Relaxed structures: CoNiSi2

Films of CoNiSi2 with (110) faces were cut to different thicknesses. Each has the bulk's composition, and bare surfaces. Indices refer to the conventional cell of the ordered crystal (Pmm2). On the tetragonal axes of the simpler crystal in which Co and Ni aren't told apart, (110) is of the type {110}. The in-plane lattice was held at the bulk's, and all atoms relaxed.

CoNiSi2 (Pmm2), spin-polarized, relaxed in PBEsol (VASP):
{"group": "Pmm2", "cell": {"a": 2.866, "b": 3.29, "c": 4.705}, "sites": [["Co", "1a", 0, 0, 0.6624], ["Ni", "1d", 0.5, 0.5, 0.3393], ["Si", "1a", 0, 0, 0.1589], ["Si", "1d", 0.5, 0.5, 0.8394]]}

The (110) surface of CoNiSi2 (Pmm2), 4.3 Å film, spin-polarized, relaxed in PBEsol (VASP):
8
Lattice="4.7054 0 0 0 4.3635 0 0 0 15.1611" pbc="T T F"
Si 0.737 0.449 6.415
Ni 3.117 0.449 6.441
Si 3.963 2.631 6.543
Co 1.594 2.631 6.671
Co 1.594 0.449 8.49
Si 3.963 0.449 8.618
Si 0.737 2.631 8.746
Ni 3.117 2.631 8.72

The (110) surface of CoNiSi2 (Pmm2), 6.5 Å film, spin-polarized, relaxed in PBEsol (VASP):
12
Lattice="4.7054 0 0 0 4.3635 0 0 0 17.3222" pbc="T T F"
Si 0.76 0.563 6.469
Ni 3.119 0.565 6.511
Si 3.972 2.747 6.46
Co 1.6 2.743 6.637
Co 1.559 0.599 8.661
Si 3.942 0.599 8.661
Si 0.711 2.781 8.661
Ni 3.12 2.781 8.661
Co 1.6 2.819 10.685
Ni 3.119 0.633 10.811
Si 0.76 0.635 10.853
Si 3.972 2.814 10.862

The (110) surface of CoNiSi2 (Pmm2), 8.6 Å film, spin-polarized, relaxed in PBEsol (VASP):
16
Lattice="4.7054 0 0 0 4.3635 0 0 0 19.4832" pbc="T T F"
Si 0.769 0.588 6.424
Ni 3.121 0.595 6.434
Si 3.961 2.773 6.518
Co 1.61 2.771 6.679
Co 1.567 0.561 8.603
Si 3.943 0.583 8.559
Si 0.736 2.771 8.724
Ni 3.116 2.761 8.775
Ni 3.116 0.918 10.708
Si 0.736 0.908 10.759
Co 1.567 3.118 10.88
Si 3.943 3.096 10.924
Co 1.61 0.908 12.804
Si 3.961 0.905 12.965
Ni 3.121 3.084 13.05
Si 0.769 3.091 13.059
